NiPtZn6 (P4/mmm)

NiPtZn6 was modelled from NiAu3 (I4/mmm) by replacing Au by Zn, then making a 1 + 1 superlattice of Ni and Pt (001) planes.

How was it computed?
Structure relaxed by r2SCAN in the program VASP. Also run on that structure: the hybrid HSE06 (VASP). Relaxed separately: the machine-learned potential PET-OMat-S.

Computing times, on virtual CPUs of a shared Intel Xeon server
Method | k-points | One run
r2SCAN (VASP) | 11×11×5 | not given
SCAN (VASP) | 11×11×5 | not given
HSE06 (VASP) | 10×10×6 | not given
PET-OMat-S | n/a | under 1 s on 1 CPU
PBEsol+DMFT (w2dynamics) | 12×12×6 | 7 min on 8 CPUs
One run is the wall time to compute the 8-atom cell from scratch, at fixed geometry with those k-points, plus any analysis of its bands, orbitals and charges, which differs between methods. HSE06 (VASP) takes its exact exchange from every second k-point along each axis. DMFT's k-points and times are for primitive cells, which can have fewer atoms, and one run covers its bands and all the iterations of its loop.

The properties listed below are for a state with no moment on Ni. Optical values are for the mean permittivity over polarisations, from direct transitions, broadened by 0.1 eV or more, and lack excitons, local fields and phonons. They have a k-mesh of their own (16×16×8), which can leave them a few per cent off. Free electrons have Gaussian fillings of 0.2 eV here, and an assumed damping of 0.1 eV. In tests on known metals, the reflectance of orange or red light was typically 5 points off, but up to 30 in coloured ones such as copper and gold. In tests on known crystals, the index and extinction at 193 nm were typically 0.1 off, and at times 0.6. HSE06 tends to make a metal's bands too wide and its moments too large, so a GGA is often nearer to measurement. The density of states is a broadened average over interpolated bands, and can be 20% or more from the value at the Fermi level itself.

Where are the atoms?
data_NiPtZn6
_symmetry_space_group_name_H-M 'P4/mmm'
_symmetry_Int_Tables_number 123
_cell_length_a 3.682
_cell_length_b 3.682
_cell_length_c 7.863
_cell_angle_alpha 90
_cell_angle_beta 90
_cell_angle_gamma 90
loop_
_atom_site_label
_atom_site_fract_x
_atom_site_fract_y
_atom_site_fract_z
Pt1 0 0 0
Ni1 0.5 0.5 0.5
Zn1 0.5 0.5 0
Zn2 0 0 0.5
Zn3 0 0.5 0.2598

What does the calculation predict?
Property | Method and value
Formation energy (eV/atom) | r2SCAN gives −0.296, PET-OMat-S gives −0.279
Volume per atom (Å³) | r2SCAN gives 13.32, PET-OMat-S gives 13.85
Reflectance at 589 nm (%) | r2SCAN gives 58.5
Refractive index at 589 nm | r2SCAN gives 3.21
Extinction coefficient at 193 nm | r2SCAN gives 2.06
Bulk modulus (GPa) | PET-OMat-S gives 119
Density of states within 0.4 eV of E_F (states/eV per atom) | r2SCAN gives 0.25, HSE06 gives 0.20

It has no band gap in r2SCAN. It has none in HSE06 either. Dynamical mean-field theory (PBEsol+DMFT in w2dynamics; U = 8.5 eV and J = 0.93 eV on Ni d) describes the paramagnet at 600 K. Such results depend on U and J. The paramagnet is a Fermi liquid. It has a mass enhancement of 1.1 and no large unscreened d moment.

What is known of its stability?
At 0 K, PET-OMat-S finds no imaginary vibration in a supercell of 32 atoms.